LaLi2InO4 (P-3m1)

This crystal was derived from LaCu2InO4 (P-3m1) by replacing Cu by Li.

Structure relaxed by HSE06 in our DFT code. Also run on that structure: RPA@r2SCAN (VASP). Relaxed separately: r2SCAN (our DFT code).

Computing times, on virtual CPUs of a shared AMD EPYC server
Method | k-points | One run
HSE06 (our DFT code) | 9×9×3 | 63 s on 2 CPUs
r2SCAN (our DFT code) | 9×9×3 | 29 s on 1 CPU
r2SCAN+D3(BJ)-ATM (our DFT code) | 9×9×3 | 24 s on 1 CPU
B3PW91 (VASP) | 5×5×1 | not given
RPA@r2SCAN (VASP) | n/a | not given
One run is the wall time to compute the 8-atom cell from scratch, at fixed geometry with those k-points, plus any analysis of its bands, orbitals and charges, which differs between methods. The RPA's time for a cell covers about twenty starts of its program, on the primitive cell and several k-meshes, which count as one run.

The RPA's numerical error is about 5 meV per atom in a crystal with a clear gap and 15 in one without, or at times three times that, so it doesn't resolve smaller differences.

The crystal is trigonal (P-3m1). Its primitive cell in JSON:
{"lattice_angstrom": [[1.7677, 3.0617, 0.0], [-3.5353, 0.0, 0.0], [0.0, 0.0, 11.5466]], "species": ["O", "O", "O", "O", "Li", "Li", "In", "La"], "fractional": [[0.3333, 0.6667, 0.1069], [0.6667, 0.3333, 0.8931], [0.3333, 0.6667, 0.4133], [0.6667, 0.3333, 0.5867], [0.3333, 0.6667, 0.2598], [0.6667, 0.3333, 0.7402], [0.0, 0.0, 0.5], [0.0, 0.0, 0.0]]}

At 0 K, HSE06 finds no imaginary vibration at the zone centre, though PBEsol in our DFT code finds almost no stiffness against one strain.

Band gap (eV): HSE06 gives 3.04, r2SCAN gives 2.14
Formation energy (eV/atom): HSE06 gives −2.151, r2SCAN gives −2.284, RPA@r2SCAN gives −2.279
Volume per atom (Å³): HSE06 gives 15.62, r2SCAN gives 15.75
Harmonic-mean electron mass (m_e): r2SCAN gives 0.401
Highest TO phonon at Γ (cm⁻¹): HSE06 gives 899, r2SCAN gives 885

In HSE06 the gap is indirect.